Computed properties of Sn3GeSi2 (P-1)

This crystal was derived from Ge2Si (Imma; itself made from Ge by substitution) by replacing 75% of the Ge by Sn in an ordered pattern.

The DFT code relaxed the cell in r2SCAN, with the DFT code's soft PAW datasets, plane waves to 500 eV, Gaussian smearing of 0.1 eV. A copy was also relaxed with PBEsol and the machine-learned potential PET-MAD-S 1.6.

Computing times, on virtual CPUs of a shared AMD EPYC server
Method | k-points | One run
r2SCAN | 6×5×6 | 1.7 min on 2 CPUs
PBEsol | 6×5×6 | 2.7 min on 1 CPU
HSE06 | 6×5×6 | 1.7 min on 12 CPUs
PET-MAD-S 1.6 | n/a | under 1 s on 1 CPU
One run is the wall time to compute the 12-atom cell from scratch, at fixed geometry with those k-points, plus any analysis of its bands, orbitals and charges, which differs between methods.

The density of states is a broadened average over interpolated bands, and can be 20% or more from the value at the Fermi level itself.

The crystal is triclinic (P-1). Its primitive cell in extended XYZ format, in Å:
12
Lattice="-4.2382 0.0198 -6.0522 -4.2407 -0.0204 6.054 2.1195 6.4023 3.0047" pbc="T T T"
Si -2.114 3.177 3.936
Si -2.125 3.156 -2.178
Si -4.247 3.204 5.123
Si -4.233 3.265 -0.869
Sn -6.279 5.188 2.265
Sn -2.197 5.195 2.291
Sn -4.32 1.214 0.742
Sn 0.077 1.207 0.715
Sn -0.012 5.338 0.576
Sn -2.108 1.064 2.429
Ge -4.225 5.152 0.636
Ge -6.374 1.249 2.371

Property | Method and value
Formation energy (eV/atom) | r2SCAN gives 0.109, PBEsol gives 0.097, PET-MAD-S 1.6 gives 0.107
Volume per atom (Å³) | r2SCAN gives 27.42, PBEsol gives 27.16, PET-MAD-S 1.6 gives 27.43
Bulk modulus (GPa) | PET-MAD-S 1.6 gives 56
Density of states within 0.4 eV of E_F (states/eV per atom) | r2SCAN gives 0.06, PBEsol gives 0.10

It has no band gap in r2SCAN, and the states at the Fermi level are mainly Si p, Sn p and Si s.

At 0 K, r2SCAN finds no imaginary vibration at the zone centre. In r2SCAN it is unstable against its elements.